Relaxed structures: HfZr3P4

The Zr and Hf atoms of HfZr3P4 were arranged in different patterns on the sites that they share. All patterns used one cell of 16 atoms with 8 of these sites, and the atoms and the lattice relaxed.

HfZr3P4 (P3m1), relaxed in PBEsol (Quantum ESPRESSO):
{"group": "P3m1", "cell": {"a": 3.653, "c": 12.437}, "sites": [["Hf", "1a", 0, 0, 0.9998], ["P", "1a", 0, 0, 0.6339], ["P", "1b", "1/3", "2/3", 0.131], ["P", "1c", "2/3", "1/3", 0.3828], ["P", "1c", "2/3", "1/3", 0.8856], ["Zr", "1a", 0, 0, 0.2666], ["Zr", "1b", "1/3", "2/3", 0.4989], ["Zr", "1b", "1/3", "2/3", 0.7684]]}

HfZr3P4 (P-3m1), P-3m1 order with 20% unlike pairs, relaxed in PBEsol (Quantum ESPRESSO):
{"group": "P-3m1", "cell": {"a": 3.653, "c": 24.872}, "sites": [["Hf", "2d", "1/3", "2/3", 0.3086], ["P", "1a", 0, 0, 0], ["P", "1b", 0, 0, 0.5], ["P", "2c", 0, 0, 0.2515], ["P", "2d", "1/3", "2/3", 0.1257], ["P", "2d", "1/3", "2/3", 0.6258], ["Zr", "2d", "1/3", "2/3", 0.4421], ["Zr", "2d", "1/3", "2/3", 0.8071], ["Zr", "2d", "1/3", "2/3", 0.9418]]}

HfZr3P4 (P-6m2), relaxed in PBEsol (Quantum ESPRESSO):
{"group": "P-6m2", "cell": {"a": 3.653, "c": 24.871}, "sites": [["Hf", "2g", 0, 0, 0.317], ["P", "1a", 0, 0, 0], ["P", "1b", 0, 0, 0.5], ["P", "2h", "1/3", "2/3", 0.1255], ["P", "2h", "1/3", "2/3", 0.3741], ["P", "2i", "2/3", "1/3", 0.2514], ["Zr", "2g", 0, 0, 0.1836], ["Zr", "2i", "2/3", "1/3", 0.0674], ["Zr", "2i", "2/3", "1/3", 0.4327]]}

HfZr3P4 (P-3m1), P-3m1 order with 5% unlike pairs, relaxed in r2SCAN (VASP):
{"group": "P-3m1", "cell": {"a": 3.697, "c": 25.005}, "sites": [["Hf", "2d", "1/3", "2/3", 0.5572], ["P", "1a", 0, 0, 0], ["P", "1b", 0, 0, 0.5], ["P", "2c", 0, 0, 0.2516], ["P", "2d", "1/3", "2/3", 0.3779], ["P", "2d", "1/3", "2/3", 0.8741], ["Zr", "2d", "1/3", "2/3", 0.0584], ["Zr", "2d", "1/3", "2/3", 0.1933], ["Zr", "2d", "1/3", "2/3", 0.6902]]}

HfZr3P4 (P-3m1), P-3m1 order with 5% unlike pairs, relaxed in PBEsol (Quantum ESPRESSO):
{"group": "P-3m1", "cell": {"a": 3.653, "c": 24.871}, "sites": [["Hf", "2d", "1/3", "2/3", 0.5575], ["P", "1a", 0, 0, 0], ["P", "1b", 0, 0, 0.5], ["P", "2c", 0, 0, 0.2511], ["P", "2d", "1/3", "2/3", 0.3771], ["P", "2d", "1/3", "2/3", 0.8744], ["Zr", "2d", "1/3", "2/3", 0.0582], ["Zr", "2d", "1/3", "2/3", 0.1931], ["Zr", "2d", "1/3", "2/3", 0.6908]]}
